Relaxed structures: In8PAs6Sb

In In8PAs6Sb, one In atom in 16 (site 8 of 8) was replaced by Ti, Cd or Pb. All runs used one cell of 32 atoms, in which the atoms and the lattice relaxed.

In8PAs6Sb (Cm), relaxed in HSE06:
{"group": "Cm", "cell": {"a": 29.385, "b": 4.335, "c": 7.496, "beta": 104.76}, "sites": [["As", "2a", 0.0958, 0.5, 0.2636], ["As", "2a", 0.0968, 0, 0.7632], ["As", "2a", 0.2198, 0, 0.5541], ["As", "2a", 0.3408, 0.5, 0.5027], ["As", "2a", 0.342, 0, 0.0134], ["As", "2a", 0.4695, 0.5, 0.3023], ["In", "2a", 0.0024, 0.5, 0.1794], ["In", "2a", 0.0038, 0, 0.6603], ["In", "2a", 0.1269, 0, 0.4599], ["In", "2a", 0.1273, 0.5, 0.9609], ["In", "2a", 0.2478, 0.5, 0.4059], ["In", "2a", 0.2482, 0, 0.9235], ["In", "2a", 0.3688, 0, 0.702], ["In", "2a", 0.3755, 0.5, 0.2088], ["P", "2a", 0.2183, 0.5, 0.0505], ["Sb", "2a", 0.4674, 0, 0.8006]]}

In8PAs6Sb (started in Cm), relaxed in PBE0:
32
Lattice="1.9057 -4.329 -7.2414 -1.9059 -4.3289 7.2412 -12.7759 2.1641 -7.2385" pbc="T T T"
As -7.142 -2.165 -10.879
As -11.303 -2.165 -9.428
In -8.721 -2.165 -8.751
P -4.408 -2.165 -7.606
As -8.109 -4.329 -7.337
As -8.109 0 -7.337
In -5.527 -4.329 -6.686
Sb -12.197 -4.33 -5.795
Sb -12.197 -0.001 -5.795
As -1.389 -4.329 -5.525
In -9.492 -4.329 -5.082
In -9.492 0 -5.081
In 1.145 -4.33 -4.781
As -5.399 -4.329 -4.011
As -5.399 0 -4.011
As -9.048 -2.164 -3.638
In -2.852 -4.329 -3.33
In -6.503 -6.494 -2.938
In -6.503 -2.165 -2.938
As -13.209 -2.164 -2.186
As -2.31 -6.494 -1.908
As -2.31 -2.165 -1.908
In -10.627 -2.165 -1.51
In 0.271 -6.493 -1.3
In 0.271 -2.164 -1.299
P -6.313 -2.165 -0.364
In -3.813 -6.494 0.283
In -3.813 -2.165 0.283
In -7.433 -4.329 0.555
As -3.295 -4.329 1.716
In -0.76 -4.33 2.46
In -4.757 -4.329 3.911

Ti substituting for In (site 8 of 8) in In8PAs6Sb (Cm), 1 in 16, spin-polarized, relaxed in PBEsol:
32
Lattice="1.909 -4.3092 -7.2216 -1.9094 -4.3092 7.2214 -12.6769 2.1539 -7.1869" pbc="T T T"
As -7.068 -2.153 -10.82
As -11.215 -2.159 -9.372
In -8.648 -2.157 -8.703
P -4.351 -2.155 -7.582
As -8.038 -4.303 -7.285
As -8.037 -0.008 -7.287
In -5.458 -4.312 -6.672
Sb -12.099 -4.295 -5.74
Sb -12.077 -0.017 -5.732
As -1.384 -4.315 -5.505
In -9.391 -4.289 -5.022
In -9.372 -0.023 -5.015
In 1.147 -4.315 -4.766
As -5.418 -4.214 -3.973
As -5.432 -0.089 -3.975
As -8.835 -2.161 -3.522
In -2.855 -4.299 -3.319
In -6.434 -6.458 -2.922
Ti -6.418 -2.154 -2.912
As -13.112 -2.153 -2.153
As -2.315 -6.466 -1.911
As -2.284 -2.155 -1.893
In -10.546 -2.154 -1.465
In 0.259 -6.465 -1.296
In 0.282 -2.154 -1.286
P -6.285 -2.152 -0.476
In -3.784 -6.468 0.284
In -3.812 -2.151 0.265
In -7.364 -4.304 0.547
As -3.327 -4.304 1.714
In -0.807 -4.304 2.455
In -4.782 -4.323 3.909

Ti substituting for In (site 8 of 8) in In8PAs6Sb (Cm), 1 in 16, spin-polarized, relaxed in HSE06 (doubtful: the result may have an error that comes from the set-up or the analysis):
32
Lattice="1.923 -4.3162 -7.2512 -1.9228 -4.3163 7.2514 -12.7315 2.1585 -7.2068" pbc="T T T"
As -7.095 -2.157 -10.859
As -11.252 -2.157 -9.409
In -8.67 -2.158 -8.726
P -4.382 -2.159 -7.616
As -8.089 -4.313 -7.295
As -8.085 -0.002 -7.296
In -5.501 -4.318 -6.675
Sb -12.149 -4.307 -5.76
Sb -12.139 -0.008 -5.762
As -1.376 -4.323 -5.537
In -9.444 -4.283 -5.016
In -9.436 -0.032 -5.015
In 1.159 -4.321 -4.794
As -5.407 -4.257 -4.007
As -5.412 -0.057 -4.007
As -8.914 -2.159 -3.535
In -2.859 -4.325 -3.35
In -6.465 -6.472 -2.943
Ti -6.42 -2.157 -2.879
As -13.176 -2.159 -2.159
As -2.304 -6.475 -1.91
As -2.306 -2.159 -1.919
In -10.595 -2.158 -1.476
In 0.277 -6.474 -1.299
In 0.272 -2.159 -1.299
P -6.341 -2.157 -0.388
In -3.812 -6.476 0.279
In -3.832 -2.156 0.261
In -7.42 -4.314 0.576
As -3.315 -4.31 1.714
In -0.786 -4.312 2.458
In -4.789 -4.309 3.905

Cd substituting for In (site 8 of 8) in In8PAs6Sb (Cm), 1 in 16, relaxed in r2SCAN:
32
Lattice="1.9199 -4.2871 -7.2849 -1.92 -4.2874 7.285 -12.8627 2.1435 -7.2802" pbc="T T T"
As -7.169 -2.145 -10.936
As -11.347 -2.139 -9.478
In -8.734 -2.142 -8.791
P -4.44 -2.144 -7.677
As -8.139 -4.299 -7.368
As -8.139 0.011 -7.365
In -5.532 -4.314 -6.703
Sb -12.24 -4.296 -5.853
Sb -12.252 0.008 -5.854
As -1.402 -4.281 -5.539
In -9.518 -4.265 -5.105
In -9.529 -0.022 -5.108
In 1.105 -4.282 -4.782
As -5.454 -4.259 -4.053
As -5.446 -0.029 -4.051
As -9.092 -2.142 -3.632
In -2.934 -4.294 -3.374
In -6.509 -6.433 -2.986
Cd -6.551 -2.142 -2.895
As -13.296 -2.148 -2.197
As -2.336 -6.428 -1.917
As -2.355 -2.146 -1.919
In -10.688 -2.145 -1.543
In 0.235 -6.426 -1.33
In 0.214 -2.148 -1.333
P -6.338 -2.144 -0.356
In -3.868 -6.429 0.265
In -3.871 -2.145 0.285
In -7.452 -4.261 0.585
As -3.314 -4.293 1.745
In -0.802 -4.292 2.494
In -4.844 -4.28 3.912

Cd substituting for In (site 8 of 8) in In8PAs6Sb (Cm), 1 in 16, relaxed in PBEsol:
32
Lattice="1.9136 -4.2634 -7.2611 -1.9135 -4.2621 7.2603 -12.8055 2.1309 -7.2519" pbc="T T T"
As -7.134 -2.135 -10.894
As -11.294 -2.127 -9.44
In -8.694 -2.131 -8.76
P -4.421 -2.132 -7.653
As -8.099 -4.277 -7.342
As -8.1 0.012 -7.339
In -5.503 -4.289 -6.681
Sb -12.177 -4.271 -5.833
Sb -12.192 0.008 -5.832
As -1.396 -4.257 -5.518
In -9.469 -4.241 -5.088
In -9.481 -0.023 -5.091
In 1.102 -4.257 -4.762
As -5.442 -4.222 -4.04
As -5.433 -0.041 -4.038
As -9.038 -2.13 -3.611
In -2.926 -4.269 -3.365
In -6.476 -6.397 -2.973
Cd -6.519 -2.13 -2.872
As -13.238 -2.135 -2.185
As -2.331 -6.392 -1.911
As -2.349 -2.134 -1.911
In -10.644 -2.132 -1.539
In 0.229 -6.388 -1.327
In 0.209 -2.137 -1.327
P -6.311 -2.131 -0.36
In -3.853 -6.392 0.263
In -3.853 -2.132 0.285
In -7.417 -4.238 0.581
As -3.301 -4.269 1.742
In -0.798 -4.269 2.488
In -4.829 -4.255 3.897

Cd substituting for In (site 8 of 8) in In8PAs6Sb (Cm), 1 in 16, relaxed in HSE06:
32
Lattice="1.9131 -4.3062 -7.2585 -1.9129 -4.3018 7.2559 -12.8588 2.1503 -7.263" pbc="T T T"
As -7.171 -2.157 -10.91
As -11.346 -2.15 -9.448
In -8.732 -2.153 -8.766
P -4.446 -2.154 -7.647
As -8.138 -4.317 -7.353
As -8.138 0.009 -7.349
In -5.531 -4.332 -6.683
Sb -12.241 -4.313 -5.833
Sb -12.254 0.008 -5.835
As -1.403 -4.3 -5.529
In -9.523 -4.285 -5.094
In -9.533 -0.02 -5.095
In 1.105 -4.301 -4.773
As -5.45 -4.28 -4.035
As -5.441 -0.025 -4.032
As -9.095 -2.151 -3.637
In -2.931 -4.313 -3.364
In -6.502 -6.459 -2.984
Cd -6.553 -2.151 -2.9
As -13.288 -2.156 -2.193
As -2.332 -6.454 -1.917
As -2.352 -2.155 -1.92
In -10.681 -2.153 -1.543
In 0.236 -6.451 -1.324
In 0.214 -2.159 -1.327
P -6.336 -2.152 -0.354
In -3.868 -6.454 0.262
In -3.87 -2.153 0.282
In -7.444 -4.278 0.575
As -3.306 -4.309 1.727
In -0.793 -4.309 2.476
In -4.833 -4.293 3.894

Pb substituting for In (site 8 of 8) in In8PAs6Sb (Cm), 1 in 16, relaxed in r2SCAN:
32
Lattice="1.9286 -4.3601 -7.2947 -1.9306 -4.3646 7.2969 -12.8188 2.1801 -7.2632" pbc="T T T"
As -7.178 -2.187 -10.929
As -11.353 -2.178 -9.457
In -8.76 -2.179 -8.785
P -4.42 -2.183 -7.61
As -8.14 -4.363 -7.369
As -8.136 -0.002 -7.368
In -5.545 -4.39 -6.74
Sb -12.235 -4.374 -5.793
Sb -12.251 0.003 -5.823
As -1.376 -4.362 -5.558
In -9.517 -4.372 -5.093
In -9.531 0.002 -5.104
In 1.158 -4.364 -4.799
As -5.37 -4.532 -4.078
As -5.351 0.184 -4.09
As -9.163 -2.181 -3.65
In -2.836 -4.395 -3.349
Pb -6.438 -2.168 -3.04
In -6.58 -6.546 -2.886
As -13.289 -2.188 -2.162
As -2.305 -6.541 -1.885
As -2.36 -2.18 -1.94
In -10.701 -2.187 -1.479
In 0.278 -6.541 -1.288
In 0.23 -2.181 -1.321
P -6.325 -2.185 -0.317
In -3.828 -6.545 0.308
In -3.819 -2.185 0.307
In -7.472 -4.338 0.55
As -3.289 -4.365 1.736
In -0.75 -4.363 2.494
In -4.751 -4.328 3.943

Pb substituting for In (site 8 of 8) in In8PAs6Sb (Cm), 1 in 16, relaxed in PBEsol:
32
Lattice="1.9231 -4.3451 -7.2655 -1.9262 -4.3525 7.2691 -12.73 2.1728 -7.2205" pbc="T T T"
As -7.141 -2.18 -10.873
As -11.284 -2.172 -9.404
In -8.709 -2.172 -8.737
P -4.385 -2.178 -7.549
As -8.09 -4.347 -7.333
As -8.082 -0.004 -7.334
In -5.506 -4.383 -6.716
Sb -12.156 0 -5.787
Sb -12.145 -4.36 -5.744
As -1.368 -4.354 -5.535
In -9.434 -4.354 -5.055
In -9.448 -0.004 -5.07
In 1.159 -4.355 -4.781
As -5.341 -4.543 -4.051
As -5.319 0.21 -4.069
As -9.08 -2.174 -3.613
In -2.809 -4.384 -3.328
Pb -6.368 -2.158 -3.057
In -6.564 -6.526 -2.83
As -13.204 -2.181 -2.142
As -2.294 -6.52 -1.866
As -2.349 -2.171 -1.937
In -10.631 -2.181 -1.456
In 0.278 -6.523 -1.27
In 0.229 -2.17 -1.316
P -6.287 -2.181 -0.353
In -3.796 -6.527 0.321
In -3.793 -2.178 0.298
In -7.425 -4.32 0.543
As -3.28 -4.346 1.728
In -0.751 -4.346 2.479
In -4.718 -4.311 3.936

Pb substituting for In (site 8 of 8) in In8PAs6Sb (Cm), 1 in 16, relaxed in HSE06:
32
Lattice="1.9231 -4.3528 -7.3093 -1.9252 -4.3577 7.3117 -12.7987 2.1765 -7.2822" pbc="T T T"
As -7.163 -2.181 -10.963
As -11.335 -2.172 -9.49
In -8.743 -2.176 -8.816
P -4.408 -2.182 -7.667
As -8.131 -4.354 -7.396
As -8.13 -0.004 -7.394
In -5.545 -4.356 -6.749
Sb -12.213 -4.364 -5.828
Sb -12.232 0 -5.84
As -1.374 -4.345 -5.564
In -9.5 -4.366 -5.117
In -9.515 0.003 -5.124
In 1.163 -4.351 -4.813
As -5.376 -4.457 -4.092
As -5.357 0.122 -4.11
As -9.127 -2.179 -3.67
In -2.838 -4.373 -3.359
In -6.544 -6.532 -2.938
Pb -6.437 -2.159 -2.948
As -13.26 -2.187 -2.177
As -2.311 -6.53 -1.905
As -2.363 -2.175 -1.925
In -10.668 -2.184 -1.499
In 0.273 -6.531 -1.304
In 0.232 -2.177 -1.318
P -6.331 -2.185 -0.234
In -3.82 -6.535 0.297
In -3.81 -2.182 0.334
In -7.468 -4.364 0.552
As -3.284 -4.369 1.745
In -0.745 -4.362 2.498
In -4.749 -4.335 3.949
